Relaxed structures: W2Mo2GeSi7

In W2Mo2GeSi7, every Mo atom was replaced by Ti or Nb. Each began in the structure of W2Mo2GeSi7, and the atoms and the lattice relaxed within its symmetry.

W2Mo2GeSi7 (P4mm), relaxed in optB86b-vdW (VASP):
{"group": "P4mm", "cell": {"a": 3.233, "c": 15.834}, "sites": [["Ge", "1a", 0, 0, 0.3323], ["Mo", "1a", 0, 0, 0.5031], ["Mo", "1a", 0, 0, 0.9983], ["Si", "1a", 0, 0, 0.1637], ["Si", "1a", 0, 0, 0.6688], ["Si", "1a", 0, 0, 0.8328], ["Si", "1b", 0.5, 0.5, 0.0802], ["Si", "1b", 0.5, 0.5, 0.4226], ["Si", "1b", 0.5, 0.5, 0.5849], ["Si", "1b", 0.5, 0.5, 0.9173], ["W", "1b", 0.5, 0.5, 0.2456], ["W", "1b", 0.5, 0.5, 0.7505]]}

W2Mo2GeSi7 (P4mm), relaxed in SOGGA11 (VASP):
{"group": "P4mm", "cell": {"a": 3.261, "c": 15.828}, "sites": [["Ge", "1a", 0, 0, 0.3317], ["Mo", "1a", 0, 0, 0.5034], ["Mo", "1a", 0, 0, 0.9982], ["Si", "1a", 0, 0, 0.164], ["Si", "1a", 0, 0, 0.6695], ["Si", "1a", 0, 0, 0.8323], ["Si", "1b", 0.5, 0.5, 0.0794], ["Si", "1b", 0.5, 0.5, 0.4235], ["Si", "1b", 0.5, 0.5, 0.5843], ["Si", "1b", 0.5, 0.5, 0.9182], ["W", "1b", 0.5, 0.5, 0.2451], ["W", "1b", 0.5, 0.5, 0.7505]]}

W2Mo2GeSi7 (P4mm), relaxed in r2SCAN+SOC (our DFT code):
{"group": "P4mm", "cell": {"a": 3.221, "c": 15.715}, "sites": [["Ge", "1a", 0, 0, 0.3322], ["Mo", "1a", 0, 0, 0.5027], ["Mo", "1a", 0, 0, 0.9985], ["Si", "1a", 0, 0, 0.1642], ["Si", "1a", 0, 0, 0.6687], ["Si", "1a", 0, 0, 0.8326], ["Si", "1b", 0.5, 0.5, 0.0806], ["Si", "1b", 0.5, 0.5, 0.4218], ["Si", "1b", 0.5, 0.5, 0.5846], ["Si", "1b", 0.5, 0.5, 0.9173], ["W", "1b", 0.5, 0.5, 0.2463], ["W", "1b", 0.5, 0.5, 0.7504]]}

W2Mo2GeSi7 (P4mm), relaxed in HSE12 (our DFT code):
{"group": "P4mm", "cell": {"a": 3.207, "c": 15.661}, "sites": [["Ge", "1a", 0, 0, 0.3321], ["Mo", "1a", 0, 0, 0.5025], ["Mo", "1a", 0, 0, 0.9985], ["Si", "1a", 0, 0, 0.1646], ["Si", "1a", 0, 0, 0.6688], ["Si", "1a", 0, 0, 0.8326], ["Si", "1b", 0.5, 0.5, 0.0803], ["Si", "1b", 0.5, 0.5, 0.422], ["Si", "1b", 0.5, 0.5, 0.584], ["Si", "1b", 0.5, 0.5, 0.9178], ["W", "1b", 0.5, 0.5, 0.2464], ["W", "1b", 0.5, 0.5, 0.7504]]}

W2Ti2GeSi7 (P4mm), relaxed in optB86b-vdW (VASP):
{"group": "P4mm", "cell": {"a": 3.225, "c": 16.26}, "sites": [["Ge", "1a", 0, 0, 0.3329], ["Si", "1a", 0, 0, 0.1642], ["Si", "1a", 0, 0, 0.6685], ["Si", "1a", 0, 0, 0.8324], ["Si", "1b", 0.5, 0.5, 0.0837], ["Si", "1b", 0.5, 0.5, 0.4205], ["Si", "1b", 0.5, 0.5, 0.5872], ["Si", "1b", 0.5, 0.5, 0.9135], ["Ti", "1a", 0, 0, 0.5027], ["Ti", "1a", 0, 0, 0.9985], ["W", "1b", 0.5, 0.5, 0.2456], ["W", "1b", 0.5, 0.5, 0.7504]]}

W2Ti2GeSi7 (P4mm), relaxed in SOGGA11 (VASP):
{"group": "P4mm", "cell": {"a": 3.274, "c": 16.461}, "sites": [["Ge", "1a", 0, 0, 0.3314], ["Si", "1a", 0, 0, 0.1666], ["Si", "1a", 0, 0, 0.6706], ["Si", "1a", 0, 0, 0.8302], ["Si", "1b", 0.5, 0.5, 0.0865], ["Si", "1b", 0.5, 0.5, 0.4176], ["Si", "1b", 0.5, 0.5, 0.5891], ["Si", "1b", 0.5, 0.5, 0.9112], ["Ti", "1a", 0, 0, 0.5025], ["Ti", "1a", 0, 0, 0.9986], ["W", "1b", 0.5, 0.5, 0.2456], ["W", "1b", 0.5, 0.5, 0.7503]]}

W2Nb2GeSi7 (P4mm), relaxed in optB86b-vdW (VASP):
{"group": "P4mm", "cell": {"a": 3.266, "c": 16.204}, "sites": [["Ge", "1a", 0, 0, 0.3318], ["Nb", "1a", 0, 0, 0.5027], ["Nb", "1a", 0, 0, 0.9984], ["Si", "1a", 0, 0, 0.1656], ["Si", "1a", 0, 0, 0.6697], ["Si", "1a", 0, 0, 0.831], ["Si", "1b", 0.5, 0.5, 0.0834], ["Si", "1b", 0.5, 0.5, 0.42], ["Si", "1b", 0.5, 0.5, 0.5873], ["Si", "1b", 0.5, 0.5, 0.914], ["W", "1b", 0.5, 0.5, 0.2459], ["W", "1b", 0.5, 0.5, 0.7503]]}

W2Nb2GeSi7 (P4mm), relaxed in SOGGA11 (VASP):
{"group": "P4mm", "cell": {"a": 3.298, "c": 16.204}, "sites": [["Ge", "1a", 0, 0, 0.3313], ["Nb", "1a", 0, 0, 0.5028], ["Nb", "1a", 0, 0, 0.9983], ["Si", "1a", 0, 0, 0.166], ["Si", "1a", 0, 0, 0.6704], ["Si", "1a", 0, 0, 0.8304], ["Si", "1b", 0.5, 0.5, 0.0821], ["Si", "1b", 0.5, 0.5, 0.4214], ["Si", "1b", 0.5, 0.5, 0.5862], ["Si", "1b", 0.5, 0.5, 0.9154], ["W", "1b", 0.5, 0.5, 0.2453], ["W", "1b", 0.5, 0.5, 0.7504]]}

W2Nb2GeSi7 (P4mm), relaxed in r2SCAN+SOC (our DFT code):
{"group": "P4mm", "cell": {"a": 3.254, "c": 16.088}, "sites": [["Ge", "1a", 0, 0, 0.3318], ["Nb", "1a", 0, 0, 0.5023], ["Nb", "1a", 0, 0, 0.9986], ["Si", "1a", 0, 0, 0.1658], ["Si", "1a", 0, 0, 0.6695], ["Si", "1a", 0, 0, 0.831], ["Si", "1b", 0.5, 0.5, 0.0838], ["Si", "1b", 0.5, 0.5, 0.4194], ["Si", "1b", 0.5, 0.5, 0.587], ["Si", "1b", 0.5, 0.5, 0.914], ["W", "1b", 0.5, 0.5, 0.2465], ["W", "1b", 0.5, 0.5, 0.7503]]}

W2Nb2GeSi7 (P4mm), relaxed in HSE12 (our DFT code):
{"group": "P4mm", "cell": {"a": 3.24, "c": 16.044}, "sites": [["Ge", "1a", 0, 0, 0.3316], ["Nb", "1a", 0, 0, 0.5021], ["Nb", "1a", 0, 0, 0.9986], ["Si", "1a", 0, 0, 0.1662], ["Si", "1a", 0, 0, 0.6698], ["Si", "1a", 0, 0, 0.8308], ["Si", "1b", 0.5, 0.5, 0.0836], ["Si", "1b", 0.5, 0.5, 0.4193], ["Si", "1b", 0.5, 0.5, 0.5866], ["Si", "1b", 0.5, 0.5, 0.9144], ["W", "1b", 0.5, 0.5, 0.2466], ["W", "1b", 0.5, 0.5, 0.7502]]}
